Tetragonal ReWMo2O12 from first principles

ReWMo2O12 was built from WMoO6 (P4mm; itself made from WO3 by substitution) by replacing 50% of the W by Re in an ordered pattern.

Method
VASP relaxed the cell in PBEsol, with PBE PAW potentials (O, Mo_sv, W_sv, Re), a 520 eV cutoff, Gaussian smearing of 0.1 eV. A copy was also relaxed with the machine-learned potential SevenNet-l3i5.

Computing times, on virtual CPUs of a shared server
Method | k-points | One run
PBEsol (VASP) | 6×6×6 | not given
r2SCAN (Quantum ESPRESSO) | 6×6×6 | 14 min on 16 CPUs
SevenNet-l3i5 | n/a | 1.3 s on 1 CPU
One run is the wall time to compute the 16-atom cell from scratch, at fixed geometry with those k-points, plus any analysis of its bands, orbitals and charges, which differs between methods.

The density of states is a broadened average over interpolated bands, and can be 20% or more from the value at the Fermi level itself.

Properties
Property | PBEsol | SevenNet-l3i5
Formation energy (eV/atom) | −1.963 | n/a
Volume per atom (Å³) | 13.71 | 14.34
Density of states within 0.4 eV of E_F (states/eV per atom) | 0.14 | n/a

It has no band gap in PBEsol, and the states at the Fermi level are mainly Mo d, Re d and O p.

Stability
At 0 K, SevenNet-l3i5 finds it unstable, with imaginary vibration at the zone centre (down to 49i cm⁻¹).

Structure
The crystal is tetragonal (I4mm). Its primitive cell in POSCAR format:
ReWMo2O12
1.0
5.315 0 3.8836
0 5.315 3.8836
0 -5.315 3.8836
O Mo Re W
12 2 1 1
Direct
0.5 0.2469 0.7469
0.5 0.7404 0.2404
0 0.2543 0.2543
0 0.7543 0.7543
0.2493 0.2506 0.4999
0.2525 0.7473 0.9997
0.2493 0.9999 0.7506
0.2525 0.4997 0.2473
0.7507 0.7492 0.4999
0.7475 0.2522 0.9997
0.7507 0.9999 0.2492
0.7475 0.4997 0.7522
0 0.0297 0.0297
0 0.5297 0.5297
0.5 0.4755 0.9755
0.5 0.9708 0.4708